Computed properties of Ce2LiCuO2S2 (P21/m)

This crystal was modelled from CeCuOS (P4/nmm) by making a 2 + 2 superlattice of Cu and Ag (100) planes, then replacing Ag by Li.

How was it computed?
PBEsol: plane-wave DFT (VASP), gave the structure
SevenNet-l3i5: machine-learned potential, relaxed for itself

Computing times, on virtual CPUs of a shared Intel Xeon server
Method | k-points | One run
PBEsol (VASP) | 9×5×4 | 6.2 min on 16 CPUs
SevenNet-l3i5 | n/a | under 1 s on 1 CPU
One run is the wall time to compute the 16-atom cell from scratch, at fixed geometry with those k-points, plus any analysis of its bands, orbitals and charges, which differs between methods.

The formation energy's elemental references include the S8 molecule. Bulk Ce2LiCuO2S2 was computed with parallel spins. At its relaxed geometry under PBEsol, one antiparallel start ends about 30 meV per magnetic atom higher, and no other order was tried.

Where are the atoms?
{"space_group": "P21/m (No. 11)", "abc_angstrom": [7.696, 3.854, 8.431], "angles": [90, 90.17, 90], "sites": [["O", "2e", 0.3753, 0.25, 0.4994], ["O", "2e", 0.1252, 0.75, 0.4992], ["S", "2e", 0.3693, 0.75, 0.1654], ["S", "2e", 0.1235, 0.25, 0.8304], ["Li", "2e", 0.6285, 0.75, 0.001], ["Cu", "2e", 0.8787, 0.25, 0.0027], ["Ce", "2e", 0.626, 0.25, 0.3519], ["Ce", "2e", 0.1232, 0.25, 0.3482]]}

What does the calculation predict?
Method | Formation energy (eV/atom) | Spin moment per atom (μB) | Volume per atom (Å³) | Bulk modulus (GPa)
PBEsol | −2.202 | 0.25 | 15.63 | n/a
SevenNet-l3i5 | −2.161 | n/a | 16.57 | 70

It has no band gap in PBEsol.

What is known of its stability?
At 0 K, SevenNet-l3i5 finds no imaginary vibration in a supercell of 32 atoms.